Relaxed structures: PbCl2

Films of PbCl2 were cut with (001) or (100) faces. Each has the bulk's composition, and bare surfaces. The in-plane lattice was held at the bulk's, and all atoms relaxed.

PbCl2 (Pnma), relaxed in HSE06 (VASP):
{"group": "Pnma", "cell": {"a": 7.95, "b": 4.186, "c": 10.221}, "sites": [["Cl", "4c", 0.0123, 0.25, 0.6992], ["Cl", "4c", 0.1694, 0.75, 0.9528], ["Pb", "4c", 0.1551, 0.25, 0.16]]}

PbCl2 (Pnma), relaxed in r2SCAN (VASP):
{"group": "Pnma", "cell": {"a": 7.823, "b": 4.162, "c": 10.003}, "sites": [["Cl", "4c", 0.0064, 0.25, 0.6928], ["Cl", "4c", 0.1687, 0.75, 0.9493], ["Pb", "4c", 0.1733, 0.25, 0.1597]]}

The (001) surface of PbCl2 (Pnma), 10.0 Å film, relaxed in HSE06 (VASP):
12
Lattice="7.9358 0 0 0 4.182 0 0 0 21.9585" pbc="T T F"
Cl 5.121 3.136 6.698
Cl 0.197 1.045 7.804
Pb 2.78 3.136 7.926
Pb 6.716 3.136 9.173
Cl 3.925 1.045 9.316
Cl 1.321 3.136 10.562
Cl 6.615 1.045 11.397
Cl 4.011 3.136 12.643
Pb 1.22 1.045 12.786
Pb 5.156 1.045 14.032
Cl 7.739 3.136 14.154
Cl 2.815 1.045 15.26

The (001) surface of PbCl2 (Pnma), 10.0 Å film, relaxed in PBEsol (VASP):
12
Lattice="7.6725 0 0 0 4.0928 0 0 0 21.9585" pbc="T T F"
Cl 4.938 3.07 6.717
Cl 0.177 1.023 7.813
Pb 2.564 3.07 7.96
Pb 6.342 3.07 9.196
Cl 3.821 1.023 9.367
Cl 1.276 3.07 10.545
Cl 6.397 1.023 11.414
Cl 3.851 3.07 12.592
Pb 1.33 1.023 12.762
Pb 5.108 1.023 13.998
Cl 7.495 3.07 14.146
Cl 2.734 1.023 15.241

The (001) surface of PbCl2 (Pnma), 10.0 Å film, relaxed in r2SCAN (VASP):
12
Lattice="7.8236 0 0 0 4.1616 0 0 0 21.9585" pbc="T T F"
Cl 5.034 3.121 6.699
Cl 0.156 1.04 7.811
Pb 2.657 3.121 7.93
Pb 6.514 3.121 9.19
Cl 3.863 1.04 9.34
Cl 1.298 3.121 10.539
Cl 6.526 1.04 11.42
Cl 3.961 3.121 12.619
Pb 1.31 1.04 12.768
Pb 5.167 1.04 14.028
Cl 7.667 3.121 14.147
Cl 2.789 1.04 15.26

The (100) surface of PbCl2 (Pnma), 7.7 Å film, relaxed in HSE06 (VASP):
12
Lattice="4.182 0 0 0 10.247 0 0 0 19.5358" pbc="T T F"
Cl 1.045 0.355 6.297
Pb 3.136 8.624 6.754
Cl 3.136 3.13 7.549
Cl 1.045 7.055 7.844
Pb 1.045 1.847 8.742
Cl 3.136 9.73 9.141
Cl 1.045 4.606 10.395
Pb 3.136 6.971 10.793
Cl 3.136 1.931 11.692
Cl 1.045 8.254 11.987
Pb 1.045 3.501 12.782
Cl 3.136 5.478 13.239

The (100) surface of PbCl2 (Pnma), 7.7 Å film, relaxed in PBEsol (VASP):
12
Lattice="4.0928 0 0 0 9.9684 0 0 0 19.5358" pbc="T T F"
Cl 1.023 0.35 6.347
Pb 3.07 8.387 6.765
Cl 3.07 3.078 7.622
Cl 1.023 6.815 7.954
Pb 1.023 1.819 8.898
Cl 3.07 9.456 9.166
Cl 1.023 4.472 10.369
Pb 3.07 6.803 10.638
Cl 3.07 1.83 11.582
Cl 1.023 8.062 11.913
Pb 1.023 3.403 12.771
Cl 3.07 5.335 13.189

The (100) surface of PbCl2 (Pnma), 7.7 Å film, relaxed in r2SCAN (VASP):
12
Lattice="4.1616 0 0 0 10.0026 0 0 0 19.5358" pbc="T T F"
Cl 1.04 0.353 6.298
Pb 3.121 8.392 6.71
Cl 3.121 3.126 7.617
Cl 1.04 6.826 7.879
Pb 1.04 1.831 8.837
Cl 3.121 9.48 9.115
Cl 1.04 4.478 10.421
Pb 3.121 6.833 10.698
Cl 3.121 1.824 11.657
Cl 1.04 8.127 11.919
Pb 1.04 3.391 12.826
Cl 3.121 5.354 13.238
